Relaxed structures: WGeSn

Films of WGeSn with (100) faces were cut to different thicknesses. Each has the bulk's composition, and bare surfaces. Indices refer to the conventional cell of the ordered crystal (C2/m). The in-plane lattice was held at the bulk's, and all atoms relaxed.

WGeSn (C2/m), relaxed in PBEsol:
{"group": "C2/m", "cell": {"a": 9.311, "b": 3.407, "c": 6.965, "beta": 111.89}, "sites": [["Ge", "4i", 0.1566, 0.5, 0.0686], ["Sn", "4i", 0.1637, 0.5, 0.5939], ["W", "4i", 0.0019, 0, 0.2299]]}

The (100) surface of WGeSn (C2/m), 4.3 Å film, relaxed in PBEsol:
6
Lattice="3.4066 0 0 0 6.9654 0 0 0 15.8291" pbc="T T F"
Sn 0 1.748 6.426
Ge 0 5.23 6.623
W 1.703 3.685 7.915
W 1.703 6.775 7.914
Ge 0 5.23 9.207
Sn 0 1.747 9.403

The (100) surface of WGeSn (C2/m), 8.6 Å film, relaxed in PBEsol:
12
Lattice="3.4066 0 0 0 6.9654 0 0 0 20.149" pbc="T T F"
Sn 0 1.722 6.168
Ge 0 5.238 6.679
W 1.703 3.721 8.016
W 1.703 6.741 8.027
Sn 0 1.757 9.162
Ge 0 5.218 9.382
Ge 1.703 3.507 10.767
Sn 1.703 0.003 10.987
W 0 1.984 12.122
W 0 5.004 12.133
Ge 1.703 3.487 13.47
Sn 1.703 0.038 13.981

The (100) surface of WGeSn (C2/m), 13.0 Å film, relaxed in PBEsol:
18
Lattice="3.4066 0 0 0 6.9654 0 0 0 24.4689" pbc="T T F"
Sn 0 1.757 6.136
Ge 0 5.226 6.66
W 1.703 3.743 8.009
W 1.703 6.712 8
Sn 0 1.796 9.119
Ge 0 5.177 9.388
Sn 1.703 0.011 10.819
Ge 1.703 3.494 10.861
W 0 1.894 12.233
W 0 5.096 12.236
Sn 1.703 0.014 13.65
Ge 1.703 3.496 13.608
Ge 0 1.813 15.081
Sn 0 5.195 15.35
W 1.703 0.278 16.468
W 1.703 3.247 16.459
Ge 0 1.764 17.809
Sn 0 5.233 18.333

The (100) surface of WGeSn (C2/m), 17.3 Å film, relaxed in PBEsol:
24
Lattice="3.4066 0 0 0 6.9654 0 0 0 28.7888" pbc="T T F"
Sn 0 1.755 6.154
Ge 0 5.229 6.647
W 1.703 3.741 8.008
W 1.703 6.716 8.005
Sn 0 1.796 9.133
Ge 0 5.178 9.374
Ge 1.703 3.509 10.849
Sn 1.703 6.962 10.823
W 0 1.896 12.214
W 0 5.093 12.239
Ge 1.703 3.441 13.578
Sn 1.703 0.094 13.653
Sn 0 5.161 15.136
Ge 0 1.814 15.211
W 1.703 0.162 16.55
W 1.703 3.359 16.575
Ge 0 1.746 17.94
Sn 0 5.259 17.965
Ge 1.703 0.077 19.415
Sn 1.703 3.459 19.656
W 0 1.514 20.781
W 0 5.505 20.784
Ge 1.703 0.026 22.142
Sn 1.703 3.5 22.635
